Relaxed structures: Zn2SSe

Biaxial strain was applied to Zn2SSe in the (0001) plane. Positive strain is tensile. The atoms and the rest of the lattice relaxed, so that the only stress is the imposed one.

Zn2SSe (P3m1), relaxed in PBEsol (Quantum ESPRESSO):
{"group": "P3m1", "cell": {"a": 3.877, "c": 25.419}, "sites": [["S", "1a", 0, 0, 0.2187], ["S", "1a", 0, 0, 0.7186], ["S", "1c", "2/3", "1/3", 0.5985], ["S", "1c", "2/3", "1/3", 0.8383], ["Se", "1b", "1/3", "2/3", 0.4728], ["Se", "1b", "1/3", "2/3", 0.9626], ["Se", "1c", "2/3", "1/3", 0.0925], ["Se", "1c", "2/3", "1/3", 0.3426], ["Zn", "1a", 0, 0, 0.1275], ["Zn", "1a", 0, 0, 0.627], ["Zn", "1b", "1/3", "2/3", 0.3772], ["Zn", "1b", "1/3", "2/3", 0.8665], ["Zn", "1c", "2/3", "1/3", 0.2467], ["Zn", "1c", "2/3", "1/3", 0.5076], ["Zn", "1c", "2/3", "1/3", 0.7469], ["Zn", "1c", "2/3", "1/3", 0.9971]]}

Zn2SSe (P3m1), -1% biaxial strain in the (0001) plane, relaxed in PBEsol (Quantum ESPRESSO):
{"group": "P3m1", "cell": {"a": 3.84, "c": 25.585}, "sites": [["S", "1a", 0, 0, 0.2183], ["S", "1a", 0, 0, 0.7182], ["S", "1c", "2/3", "1/3", 0.5982], ["S", "1c", "2/3", "1/3", 0.8379], ["Se", "1b", "1/3", "2/3", 0.4724], ["Se", "1b", "1/3", "2/3", 0.9622], ["Se", "1c", "2/3", "1/3", 0.0921], ["Se", "1c", "2/3", "1/3", 0.3422], ["Zn", "1a", 0, 0, 0.1279], ["Zn", "1a", 0, 0, 0.6273], ["Zn", "1b", "1/3", "2/3", 0.3776], ["Zn", "1b", "1/3", "2/3", 0.8668], ["Zn", "1c", "2/3", "1/3", 0.2471], ["Zn", "1c", "2/3", "1/3", 0.508], ["Zn", "1c", "2/3", "1/3", 0.7473], ["Zn", "1c", "2/3", "1/3", 0.9975]]}

Zn2SSe (P3m1), +1% biaxial strain in the (0001) plane, relaxed in PBEsol (Quantum ESPRESSO):
{"group": "P3m1", "cell": {"a": 3.918, "c": 25.263}, "sites": [["S", "1a", 0, 0, 0.219], ["S", "1a", 0, 0, 0.719], ["S", "1c", "2/3", "1/3", 0.5988], ["S", "1c", "2/3", "1/3", 0.8387], ["Se", "1b", "1/3", "2/3", 0.4732], ["Se", "1b", "1/3", "2/3", 0.9631], ["Se", "1c", "2/3", "1/3", 0.0929], ["Se", "1c", "2/3", "1/3", 0.3429], ["Zn", "1a", 0, 0, 0.1271], ["Zn", "1a", 0, 0, 0.6267], ["Zn", "1b", "1/3", "2/3", 0.3767], ["Zn", "1b", "1/3", "2/3", 0.8662], ["Zn", "1c", "2/3", "1/3", 0.2463], ["Zn", "1c", "2/3", "1/3", 0.5071], ["Zn", "1c", "2/3", "1/3", 0.7466], ["Zn", "1c", "2/3", "1/3", 0.9967]]}

Zn2SSe (P3m1), +2% biaxial strain in the (0001) plane, relaxed in PBEsol (Quantum ESPRESSO):
{"group": "P3m1", "cell": {"a": 3.956, "c": 25.124}, "sites": [["S", "1a", 0, 0, 0.2192], ["S", "1a", 0, 0, 0.7194], ["S", "1c", "2/3", "1/3", 0.5991], ["S", "1c", "2/3", "1/3", 0.839], ["Se", "1b", "1/3", "2/3", 0.4735], ["Se", "1b", "1/3", "2/3", 0.9634], ["Se", "1c", "2/3", "1/3", 0.0932], ["Se", "1c", "2/3", "1/3", 0.3433], ["Zn", "1a", 0, 0, 0.1267], ["Zn", "1a", 0, 0, 0.6265], ["Zn", "1b", "1/3", "2/3", 0.3764], ["Zn", "1b", "1/3", "2/3", 0.866], ["Zn", "1c", "2/3", "1/3", 0.246], ["Zn", "1c", "2/3", "1/3", 0.5068], ["Zn", "1c", "2/3", "1/3", 0.7464], ["Zn", "1c", "2/3", "1/3", 0.9963]]}

Zn2SSe (P3m1), +2% biaxial strain in the (0001) plane, other dimensions held, relaxed in PBEsol (Quantum ESPRESSO):
{"group": "P3m1", "cell": {"a": 3.956, "c": 25.427}, "sites": [["S", "1a", 0, 0, 0.2189], ["S", "1a", 0, 0, 0.719], ["S", "1c", "2/3", "1/3", 0.5988], ["S", "1c", "2/3", "1/3", 0.8387], ["Se", "1b", "1/3", "2/3", 0.4733], ["Se", "1b", "1/3", "2/3", 0.9632], ["Se", "1c", "2/3", "1/3", 0.093], ["Se", "1c", "2/3", "1/3", 0.3431], ["Zn", "1a", 0, 0, 0.1269], ["Zn", "1a", 0, 0, 0.6267], ["Zn", "1b", "1/3", "2/3", 0.3766], ["Zn", "1b", "1/3", "2/3", 0.8663], ["Zn", "1c", "2/3", "1/3", 0.2463], ["Zn", "1c", "2/3", "1/3", 0.507], ["Zn", "1c", "2/3", "1/3", 0.7466], ["Zn", "1c", "2/3", "1/3", 0.9966]]}
